Relaxed structures: CuBSe2

In CuBSe2, a fraction x of the Cu atoms was replaced by Ag. Every composition used one cell of 8 atoms with 2 of these sites, and the atoms and the lattice relaxed.

CuBSe2 (C2/m), relaxed in PBEsol (our DFT code):
{"group": "C2/m", "cell": {"a": 10.051, "b": 7.083, "c": 4.003, "beta": 96.45}, "sites": [["B", "4i", 0.0399, 0, 0.3292], ["Cu", "4e", 0.25, 0.25, 0], ["Se", "4g", 0, 0.2275, 0], ["Se", "4i", 0.2459, 0, 0.3948]]}

CuBSe2 (C2/m), relaxed in GAM (VASP):
{"group": "C2/m", "cell": {"a": 10.43, "b": 7.666, "c": 4.182, "beta": 93.37}, "sites": [["B", "4i", 0.0365, 0, 0.3223], ["Cu", "4e", 0.25, 0.25, 0], ["Se", "4g", 0, 0.2052, 0], ["Se", "4i", 0.2345, 0, 0.3445]]}

CuBSe2 (C2/m), relaxed in HSE06 (our DFT code):
{"group": "C2/m", "cell": {"a": 10.109, "b": 7.338, "c": 4.115, "beta": 94.81}, "sites": [["B", "4i", 0.0386, 0, 0.3272], ["Cu", "4e", 0.25, 0.25, 0], ["Se", "4g", 0, 0.2166, 0], ["Se", "4i", 0.2426, 0, 0.3652]]}

CuAgB2Se4 (P-1), relaxed in PBEsol (our DFT code):
{"group": "P-1", "cell": {"a": 4.012, "b": 6.157, "c": 6.6, "alpha": 69.78, "beta": 81.94, "gamma": 85.69}, "sites": [["Ag", "1b", 0, 0, 0.5], ["B", "2i", 0.332, 0.964, 0.9583], ["Cu", "1c", 0, 0.5, 0], ["Se", "2i", 0.0193, 0.2384, 0.7961], ["Se", "2i", 0.4163, 0.7629, 0.7623]]}

CuAgB2Se4 (P-1), relaxed in GAM (VASP):
{"group": "P-1", "cell": {"a": 4.184, "b": 6.403, "c": 7.18, "alpha": 70.84, "beta": 83.61, "gamma": 88.58}, "sites": [["Ag", "1b", 0, 0, 0.5], ["B", "2i", 0.3253, 0.9689, 0.9621], ["Cu", "1c", 0, 0.5, 0], ["Se", "2i", 0.0231, 0.226, 0.8242], ["Se", "2i", 0.3682, 0.7802, 0.7765]]}

CuAgB2Se4 (P-1), relaxed in HSE06 (our DFT code):
{"group": "P-1", "cell": {"a": 4.125, "b": 6.202, "c": 6.925, "alpha": 69.77, "beta": 83.06, "gamma": 87.76}, "sites": [["Ag", "1b", 0, 0, 0.5], ["B", "2i", 0.3289, 0.9677, 0.9603], ["Cu", "1c", 0, 0.5, 0], ["Se", "2i", 0.0227, 0.2382, 0.8128], ["Se", "2i", 0.3817, 0.774, 0.7693]]}

AgBSe2 (C2/m), relaxed in PBEsol (our DFT code):
{"group": "C2/m", "cell": {"a": 10.709, "b": 7.569, "c": 3.985, "beta": 103.36}, "sites": [["Ag", "4e", 0.25, 0.25, 0], ["B", "4i", 0.0435, 0, 0.3507], ["Se", "4g", 0, 0.2094, 0], ["Se", "4i", 0.2381, 0, 0.5449]]}

AgBSe2 (C2/m), relaxed in GAM (VASP):
{"group": "C2/m", "cell": {"a": 11.29, "b": 8.224, "c": 4.118, "beta": 105.92}, "sites": [["Ag", "4e", 0.25, 0.25, 0], ["B", "4i", 0.0416, 0, 0.353], ["Se", "4g", 0, 0.188, 0], ["Se", "4i", 0.229, 0, 0.5578]]}

AgBSe2 (C2/m), relaxed in HSE06 (our DFT code):
{"group": "C2/m", "cell": {"a": 10.768, "b": 7.879, "c": 4.05, "beta": 105.3}, "sites": [["Ag", "4e", 0.25, 0.25, 0], ["B", "4i", 0.0442, 0, 0.357], ["Se", "4g", 0, 0.1982, 0], ["Se", "4i", 0.2383, 0, 0.5757]]}
